SnBe3S3Se (Pmm2)

This crystal was modelled from CdZn3S3Se (Pmm2; itself made from ZnS by substitution) by replacing Zn by Be, then replacing Cd by Sn.

Method
The geometry is from r2SCAN (VASP, 450 eV cutoff) under symmetry constraints. Values from the hybrid HSE06 (VASP), PBEsol (VASP) and the machine-learned potential PET-OMat-S follow a separate relaxation.

Computing times, on virtual CPUs of a shared AMD EPYC server
Method | k-points | One run
r2SCAN (VASP) | 7×7×3 | not given
PBEsol (VASP) | 7×7×3 | not given
TASK (GPAW) | 7×7×3 | 2.6 min on 2 CPUs
mBEEF (VASP) | 7×7×3 | not given
B3PW91 (VASP) | 4×4×2 | not given
HSE06 (VASP) | 4×4×2 | not given
PET-OMat-S | n/a | under 1 s on 1 CPU
One run is the wall time to compute the 8-atom cell from scratch, at fixed geometry with those k-points, plus any analysis of its bands, orbitals and charges, which differs between methods. Semilocal runs correct the energies, forces and stresses of HSE06 (VASP) for a coarse k-mesh, and a single run's time leaves them out.

A machine-learned potential finds that this structure, once disturbed, distorts and gains at least 59 meV per atom. The formation energy's elemental references include the S8 molecule. The HSE06 k-mesh is coarse, which can put its gap about 0.05 eV off.

Structure
The crystal is orthorhombic (Pmm2). Its primitive cell in fractional coordinates:
a, b, c = 3.604, 3.607, 11.46 Å; α, β, γ = 90°, 90°, 90°
S 0 0.5 0.6108
S 0.5 0 0.8131
S 0 0.5 0.1813
Be 0.5 0.5 0.2807
Be 0 0 0.5089
Be 0.5 0.5 0.7133
Se 0.5 0 0.3948
Sn 0 0 0.9971

Sn has 4 S at 2.77 to 2.78 Å.

Properties
Property | Method and value
Band gap (eV) | r2SCAN gives 0.40, HSE06 gives 0.73, PBEsol gives 0.13
Formation energy (eV/atom) | r2SCAN gives −0.768, HSE06 gives −0.721, PBEsol gives −0.685, PET-OMat-S gives −0.682
Volume per atom (Å³) | r2SCAN gives 18.62, HSE06 gives 18.44, PBEsol gives 18.19, PET-OMat-S gives 18.71
Harmonic-mean hole mass (m_e) | r2SCAN gives 0.51
Highest TO phonon at Γ (cm⁻¹) | PBEsol gives 606, PET-OMat-S gives 592

In r2SCAN the gap is indirect; the valence edge is mainly S p; the conduction edge is mainly Sn p. The hybrid B3PW91 in the program VASP disagrees on the band gap, giving 1.18 eV.

Stability
At 0 K, r2SCAN finds a vibration that is very soft or unstable.